Crystal record: Pb13Si3 (P3m1)

Pb13Si3 was derived from Ge13Si3 (P3m1; itself made from Ge by substitution) by replacing Ge by Pb.

We optimised the atoms and lattice with plane-wave PBEsol in VASP, keeping the symmetry. We then ran r2SCAN (GPAW) on the result.

Computing times, on virtual CPUs of a shared server
Method | k-points | One run
PBEsol (VASP) | 9×9×1 | not given
r2SCAN (GPAW) | 9×9×1 | 52 min on 8 CPUs
One run is the wall time to compute the 16-atom cell from scratch, at fixed geometry with those k-points, plus any analysis of its bands, orbitals and charges, which differs between methods.

An atom moved by 0.8 Å as the cell relaxed, so its bonds may not be those that it was built with. A machine-learned potential finds that this structure, once disturbed, distorts and gains at least 123 meV per atom. The density of states is a broadened average over interpolated bands, and can be 20% or more from the value at the Fermi level itself.

The crystal is trigonal (P3m1). Its primitive cell in extended XYZ format, in Å:
16
Lattice="4.6393 0 0 -2.3196 4.0177 0 0 0 31.0933" pbc="T T T"
Si 0 0 9.964
Si 0 0 13.467
Si 2.32 1.339 10.071
Pb 0 0 7.267
Pb 0 0 1.804
Pb 0 2.678 6.006
Pb 2.32 1.339 12.8
Pb 0 2.678 3.028
Pb 0 0 21.565
Pb 0 0 24.515
Pb 0 0 29.951
Pb 0 0 16.122
Pb 0 2.678 20.357
Pb 2.32 1.339 25.728
Pb 2.32 1.339 28.733
Pb 0 2.678 17.369

Formation energy (eV/atom): PBEsol gives 0.438
Volume per atom (Å³): PBEsol gives 36.22
Density of states within 0.4 eV of E_F (states/eV per atom): PBEsol gives 0.41, r2SCAN gives 0.35

It has no band gap in PBEsol, and the states at the Fermi level are mainly Pb p. The machine-learned potential MACE-MPA-0 has no result, as its cell changes shape by over a third as it relaxes.

In PBEsol it is unstable against its elements.